Relaxed structures: SnPbGe2

In SnPbGe2, every Pb atom was replaced by Zr, Nb, Mo or Ta. Each began in the structure of SnPbGe2, and the atoms and the lattice relaxed within its symmetry.

SnPbGe2 (Pmc21), relaxed in AM05 (VASP):
{"group": "Pmc2_1", "cell": {"a": 4.401, "b": 7.64, "c": 7.239}, "sites": [["Ge", "2a", 0, 0.3389, 0.4941], ["Ge", "2b", 0.5, 0.1732, 0.0059], ["Pb", "2b", 0.5, 0.1676, 0.6254], ["Sn", "2a", 0, 0.3363, 0.1246]]}

SnPbGe2 (Pmc21), relaxed in OFR2 (VASP):
{"group": "Pmc2_1", "cell": {"a": 4.364, "b": 7.569, "c": 7.183}, "sites": [["Ge", "2a", 0, 0.3373, 0.495], ["Ge", "2b", 0.5, 0.1746, 0.0047], ["Pb", "2b", 0.5, 0.1657, 0.625], ["Sn", "2a", 0, 0.3368, 0.1254]]}

SnPbGe2 (Pmc21), relaxed in HSE12 (our DFT code):
{"group": "Pmc2_1", "cell": {"a": 4.376, "b": 7.584, "c": 7.199}, "sites": [["Ge", "2a", 0, 0.3382, 0.4948], ["Ge", "2b", 0.5, 0.172, 0.0048], ["Pb", "2b", 0.5, 0.1677, 0.6256], ["Sn", "2a", 0, 0.3353, 0.1249]]}

SnNbGe2 (Pmc21), relaxed in PBEsol (our DFT code):
{"group": "Pmc2_1", "cell": {"a": 3.881, "b": 5.629, "c": 7.011}, "sites": [["Ge", "2a", 0, 0.4158, 0.6298], ["Ge", "2b", 0.5, 0.3459, 0.8911], ["Nb", "2b", 0.5, 0.1323, 0.5154], ["Sn", "2a", 0, 0.1338, 0.2137]]}

SnNbGe2 (Pmc21), relaxed in AM05 (VASP):
{"group": "Pmc2_1", "cell": {"a": 3.89, "b": 5.629, "c": 7.0}, "sites": [["Ge", "2a", 0, 0.4166, 0.6283], ["Ge", "2b", 0.5, 0.346, 0.8913], ["Nb", "2b", 0.5, 0.1317, 0.5158], ["Sn", "2a", 0, 0.1329, 0.2145]]}

SnNbGe2 (Pmc21), relaxed in HSE06 (our DFT code):
{"group": "Pmc2_1", "cell": {"a": 3.875, "b": 5.641, "c": 7.085}, "sites": [["Ge", "2a", 0, 0.4149, 0.6305], ["Ge", "2b", 0.5, 0.346, 0.8906], ["Nb", "2b", 0.5, 0.1317, 0.5158], ["Sn", "2a", 0, 0.1364, 0.2131]]}

SnMoGe2 (Pmc21), unstable to distortion according to a learned potential, relaxed in AM05 (VASP):
{"group": "Pmc2_1", "cell": {"a": 3.491, "b": 8.441, "c": 5.449}, "sites": [["Ge", "2a", 0, 0.3114, 0.6908], ["Ge", "2b", 0.5, 0.129, 0.9386], ["Mo", "2b", 0.5, 0.1613, 0.436], ["Sn", "2a", 0, 0.36, 0.1845]]}

SnMoGe2 (Pmc21), unstable to distortion according to a learned potential, relaxed in HSE06 (our DFT code):
{"group": "Pmc2_1", "cell": {"a": 3.524, "b": 8.353, "c": 5.469}, "sites": [["Ge", "2a", 0, 0.3122, 0.6914], ["Ge", "2b", 0.5, 0.1313, 0.9366], ["Mo", "2b", 0.5, 0.1604, 0.4371], ["Sn", "2a", 0, 0.3585, 0.1849]]}

SnTaGe2 (Pmc21), unstable to distortion according to a learned potential, relaxed in PBEsol (our DFT code):
{"group": "Pmc2_1", "cell": {"a": 3.822, "b": 8.405, "c": 5.383}, "sites": [["Ge", "2a", 0, 0.307, 0.6817], ["Ge", "2b", 0.5, 0.1494, 0.9429], ["Sn", "2a", 0, 0.3625, 0.1864], ["Ta", "2b", 0.5, 0.155, 0.4389]]}

SnTaGe2 (Pmc21), unstable to distortion according to a learned potential, relaxed in AM05 (VASP):
{"group": "Pmc2_1", "cell": {"a": 3.824, "b": 8.421, "c": 5.384}, "sites": [["Ge", "2a", 0, 0.307, 0.6817], ["Ge", "2b", 0.5, 0.1492, 0.9427], ["Sn", "2a", 0, 0.3621, 0.1869], ["Ta", "2b", 0.5, 0.1549, 0.4387]]}

SnTaGe2 (Pmc21), unstable to distortion according to a learned potential, relaxed in OFR2 (VASP):
{"group": "Pmc2_1", "cell": {"a": 3.869, "b": 8.35, "c": 5.381}, "sites": [["Ge", "2a", 0, 0.3083, 0.6807], ["Ge", "2b", 0.5, 0.1494, 0.9439], ["Sn", "2a", 0, 0.3596, 0.1847], ["Ta", "2b", 0.5, 0.1571, 0.4407]]}

SnTaGe2 (Pmc21), unstable to distortion according to a learned potential, relaxed in HSE12 (our DFT code):
{"group": "Pmc2_1", "cell": {"a": 3.877, "b": 8.493, "c": 5.314}, "sites": [["Ge", "2a", 0, 0.3077, 0.6788], ["Ge", "2b", 0.5, 0.1497, 0.9439], ["Sn", "2a", 0, 0.36, 0.1864], ["Ta", "2b", 0.5, 0.1529, 0.441]]}

SnTaGe2 (Pmc21), unstable to distortion according to a learned potential, relaxed in HSE06 (our DFT code):
{"group": "Pmc2_1", "cell": {"a": 3.88, "b": 8.521, "c": 5.325}, "sites": [["Ge", "2a", 0, 0.3067, 0.6786], ["Ge", "2b", 0.5, 0.1491, 0.9442], ["Sn", "2a", 0, 0.3607, 0.1862], ["Ta", "2b", 0.5, 0.1527, 0.441]]}

SnMoGe2 (Pmc21), held on the lattice of SnPbGe2, spin-polarized, relaxed in r2SCAN (our DFT code):
{"group": "Pmc2_1", "cell": {"a": 4.392, "b": 7.619, "c": 7.233}, "sites": [["Ge", "2a", 0, 0.3175, 0.516], ["Ge", "2b", 0.5, 0.1475, 0.9828], ["Mo", "2b", 0.5, 0.1641, 0.6232], ["Sn", "2a", 0, 0.3271, 0.1281]]}

SnMoGe2 (Pmc21), held on the lattice of SnPbGe2, spin-polarized, relaxed in PBEsol (our DFT code):
{"group": "Pmc2_1", "cell": {"a": 4.377, "b": 7.599, "c": 7.21}, "sites": [["Ge", "2a", 0, 0.309, 0.531], ["Ge", "2b", 0.5, 0.114, 0.9671], ["Mo", "2b", 0.5, 0.1743, 0.6275], ["Sn", "2a", 0, 0.3093, 0.1244]]}

SnMoGe2 (Pmc21), held on the lattice of SnPbGe2, spin-polarized, relaxed in AM05 (VASP):
{"group": "Pmc2_1", "cell": {"a": 4.402, "b": 7.64, "c": 7.239}, "sites": [["Ge", "2a", 0, 0.3076, 0.5345], ["Ge", "2b", 0.5, 0.1077, 0.9639], ["Mo", "2b", 0.5, 0.1761, 0.6279], ["Sn", "2a", 0, 0.302, 0.1238]]}

SnMoGe2 (Pmc21), held on the lattice of SnPbGe2, spin-polarized, relaxed in HSE06 (our DFT code):
{"group": "Pmc2_1", "cell": {"a": 4.395, "b": 7.616, "c": 7.211}, "sites": [["Ge", "2a", 0, 0.32, 0.5154], ["Ge", "2b", 0.5, 0.1479, 0.9839], ["Mo", "2b", 0.5, 0.1653, 0.6229], ["Sn", "2a", 0, 0.3269, 0.1279]]}
